Relaxed structures: In5GaAl2P6Sb2

In In5GaAl2P6Sb2, every P atom was replaced by N or As. Each began in the structure of In5GaAl2P6Sb2, and the atoms and the lattice relaxed within its symmetry.

In5GaAl2P6Sb2 (Pm), relaxed in r2SCAN (VASP):
{"group": "Pm", "cell": {"a": 7.202, "b": 4.161, "c": 13.946, "beta": 99.89}, "sites": [["Al", "1a", 0.0015, 0, 0.9997], ["Al", "1b", 0.4968, 0.5, 0.9983], ["Ga", "1b", 0.241, 0.5, 0.2237], ["In", "1a", 0.2548, 0, 0.7636], ["In", "1a", 0.4995, 0, 0.5144], ["In", "1a", 0.7422, 0, 0.2279], ["In", "1b", 0.0134, 0.5, 0.5172], ["In", "1b", 0.7537, 0.5, 0.7629], ["P", "1a", 0.0699, 0, 0.1723], ["P", "1a", 0.3164, 0, 0.9497], ["P", "1a", 0.565, 0, 0.6991], ["P", "1b", 0.0683, 0.5, 0.7011], ["P", "1b", 0.5423, 0.5, 0.1699], ["P", "1b", 0.8166, 0.5, 0.9514], ["Sb", "1a", 0.8111, 0, 0.431], ["Sb", "1b", 0.3074, 0.5, 0.4178]]}

In5GaAl2N6Sb2 (Pm), unstable to distortion according to a learned potential, relaxed in PBEsol (VASP):
{"group": "Pm", "cell": {"a": 5.687, "b": 3.271, "c": 14.48, "beta": 90.05}, "sites": [["Al", "1a", 0.9918, 0, 0.0075], ["Al", "1b", 0.4874, 0.5, 0.0089], ["Ga", "1b", 0.158, 0.5, 0.8325], ["In", "1a", 0.3211, 0, 0.198], ["In", "1a", 0.6559, 0, 0.4051], ["In", "1a", 0.6564, 0, 0.8193], ["In", "1b", 0.1548, 0.5, 0.4088], ["In", "1b", 0.824, 0.5, 0.1956], ["N", "1a", 0.0055, 0, 0.8765], ["N", "1a", 0.3224, 0, 0.0467], ["N", "1a", 0.6565, 0, 0.2558], ["N", "1b", 0.1541, 0.5, 0.2582], ["N", "1b", 0.4736, 0.5, 0.8793], ["N", "1b", 0.8229, 0.5, 0.0432], ["Sb", "1a", 0.6588, 0, 0.6241], ["Sb", "1b", 0.1567, 0.5, 0.6406]]}

In5GaAl2As6Sb2 (Pm), relaxed in PBEsol (VASP):
{"group": "Pm", "cell": {"a": 7.39, "b": 4.273, "c": 14.224, "beta": 100.01}, "sites": [["Al", "1a", 0.0016, 0, 0.0004], ["Al", "1b", 0.4975, 0.5, 0.999], ["As", "1a", 0.0715, 0, 0.1767], ["As", "1a", 0.3164, 0, 0.9494], ["As", "1a", 0.5635, 0, 0.6954], ["As", "1b", 0.0664, 0.5, 0.6972], ["As", "1b", 0.5451, 0.5, 0.1741], ["As", "1b", 0.8166, 0.5, 0.9511], ["Ga", "1b", 0.2435, 0.5, 0.2302], ["In", "1a", 0.2535, 0, 0.7614], ["In", "1a", 0.4984, 0, 0.5083], ["In", "1a", 0.7448, 0, 0.2329], ["In", "1b", 0.0097, 0.5, 0.5109], ["In", "1b", 0.7526, 0.5, 0.7608], ["Sb", "1a", 0.8112, 0, 0.432], ["Sb", "1b", 0.3078, 0.5, 0.4203]]}

In5GaAl2As6Sb2 (Pm), held on the lattice of In5GaAl2P6Sb2, relaxed in r2SCAN (VASP):
{"group": "Pm", "cell": {"a": 7.202, "b": 4.161, "c": 13.945, "beta": 99.89}, "sites": [["Al", "1a", 0.0012, 0, 0.9999], ["Al", "1b", 0.4976, 0.5, 0.9987], ["As", "1a", 0.071, 0, 0.1755], ["As", "1a", 0.3169, 0, 0.9505], ["As", "1a", 0.5635, 0, 0.6955], ["As", "1b", 0.0667, 0.5, 0.6977], ["As", "1b", 0.544, 0.5, 0.1732], ["As", "1b", 0.8168, 0.5, 0.9519], ["Ga", "1b", 0.2422, 0.5, 0.2291], ["In", "1a", 0.2542, 0, 0.7628], ["In", "1a", 0.4973, 0, 0.5091], ["In", "1a", 0.7449, 0, 0.2332], ["In", "1b", 0.0121, 0.5, 0.512], ["In", "1b", 0.7528, 0.5, 0.7618], ["Sb", "1a", 0.8111, 0, 0.4315], ["Sb", "1b", 0.3075, 0.5, 0.4176]]}

In5GaAl2As6Sb2 (Pm), held on the lattice of In5GaAl2P6Sb2, relaxed in PBEsol (VASP):
{"group": "Pm", "cell": {"a": 7.168, "b": 4.145, "c": 13.905, "beta": 99.92}, "sites": [["Al", "1a", 0.0006, 0, 0.9997], ["Al", "1b", 0.4987, 0.5, 0.9984], ["As", "1a", 0.0706, 0, 0.176], ["As", "1a", 0.3172, 0, 0.9514], ["As", "1a", 0.5616, 0, 0.6959], ["As", "1b", 0.0663, 0.5, 0.6973], ["As", "1b", 0.5453, 0.5, 0.1735], ["As", "1b", 0.8172, 0.5, 0.9512], ["Ga", "1b", 0.2418, 0.5, 0.2276], ["In", "1a", 0.2526, 0, 0.7639], ["In", "1a", 0.4961, 0, 0.5099], ["In", "1a", 0.7453, 0, 0.2341], ["In", "1b", 0.0147, 0.5, 0.5115], ["In", "1b", 0.7523, 0.5, 0.7613], ["Sb", "1a", 0.8107, 0, 0.4323], ["Sb", "1b", 0.309, 0.5, 0.4161]]}
